Orthorhombic CoCuO4 from first principles

This crystal was derived from FeCuO4 (Amm2; itself made from CuO2 by substitution) by replacing Fe by Co.

How was it computed?
Structure relaxed by rev-vdW-DF2 in the program VASP.

Computing times, on virtual CPUs of a shared server
Method | k-points | One run
rev-vdW-DF2 (VASP) | 10×14×14 | 2.2 min on 8 CPUs
One run is the wall time to compute the 6-atom cell from scratch, at fixed geometry with those k-points, plus any analysis of its bands, orbitals and charges, which differs between methods.

A machine-learned potential finds that this structure, once disturbed, distorts and gains at least 176 meV per atom. The density of states is a broadened average over interpolated bands, and can be 20% or more from the value at the Fermi level itself. The properties listed below are for a state with no moment on Co.

Where are the atoms?
The crystal is orthorhombic, Amm2 (No. 38), with a = 3.847 Å, b = 2.831 Å, c = 10.046 Å. Its sites are O 2a (0, 0, 0.4655), 2b (1/2, 0, 0.5452), 2a (0, 0, 0.2016), 2b (1/2, 0, 0.7883); Co 2b (1/2, 0, 0.1600); Cu 2a (0, 0, 0.8394).

What does the calculation predict?
Property | rev-vdW-DF2
Formation energy (eV/atom) | −0.584
Volume per atom (Å³) | 9.12
Density of states at E_F (states/eV per atom) | 0.73

It has no band gap in rev-vdW-DF2, and the states at the Fermi level are mainly O p, Cu d and Co d. Local-orbital LDA in the program SIESTA disagrees on the formation energy, giving −0.789 eV/atom.